Sr2AgB2S6 (C2/m)

Sr2AgB2S6 was modelled from Ba2AgB2O6 (C2/m) by replacing O by S, then replacing Ba by Sr.

How was it computed?
VASP relaxed the cell in r2SCAN, with PBE PAW potentials (B, S, Sr_sv, Ag), a 520 eV cutoff, Gaussian smearing of 0.1 eV. A copy was also relaxed with PBEsol (VASP).

Computing times, on virtual CPUs of a shared Intel Xeon server
Method | k-points | One run
r2SCAN (VASP) | 6×6×5 | 2.6 min on 8 CPUs
PBEsol (VASP) | 6×6×5 | 1.7 min on 4 CPUs
TM (VASP) | 6×6×5 | 12 min on 16 CPUs
HSE06 (VASP) | 6×6×6 | 52 min on 16 CPUs
One run is the wall time to compute the 11-atom cell from scratch, at fixed geometry with those k-points, plus any analysis of its bands, orbitals and charges, which differs between methods. HSE06 (VASP) takes its exact exchange from every second k-point along each axis.

A machine-learned potential finds that this structure, once disturbed, distorts and gains at least 9 meV per atom. The formation energy's elemental references include the S8 molecule. Optical values are for the mean permittivity over polarisations, from direct transitions, broadened by 0.1 eV or more, and lack excitons, local fields and phonons. They have a k-mesh of their own (8×8×8), which can leave them a few per cent off. Free electrons have Gaussian fillings of 0.2 eV here, and an assumed damping of 0.1 eV. In tests on transparent crystals, the index at 589 nm was typically 11% too high in PBEsol and 6% too high in r2SCAN. In tests on known metals, the reflectance of orange or red light was typically 5 points off, but up to 30 in coloured ones such as copper and gold. In tests on known crystals, the index and extinction at 193 nm were typically 0.1 off, and at times 0.6.

Where are the atoms?
data_Sr2AgB2S6
_symmetry_space_group_name_H-M 'C2/m'
_symmetry_Int_Tables_number 12
_cell_length_a 11.62
_cell_length_b 6.221
_cell_length_c 7.227
_cell_angle_alpha 90
_cell_angle_beta 114.49
_cell_angle_gamma 90
loop_
_atom_site_label
_atom_site_fract_x
_atom_site_fract_y
_atom_site_fract_z
B1 0.4745 0 0.2395
S1 0.3083 0 0.1674
S2 0.0708 0.2571 0.2918
Ag1 0 0 0
Sr1 0.1938 0 0.7107

What does the calculation predict?
Property | r2SCAN | PBEsol
Formation energy (eV/atom) | −1.147 | −0.987
Volume per atom (Å³) | 21.61 | 20.75
Reflectance at 589 nm (%) | 10.1 | 14.5
Refractive index at 589 nm | 1.87 | 2.17
Extinction coefficient at 193 nm | 1.30 | 1.66

It has no band gap in r2SCAN, and the states at the Fermi level are mainly S p and Ag d. It has none in HSE06 either.

What is known of its stability?
At 0 K, the machine-learned potential PET-OMAD-S finds almost no stiffness against one strain.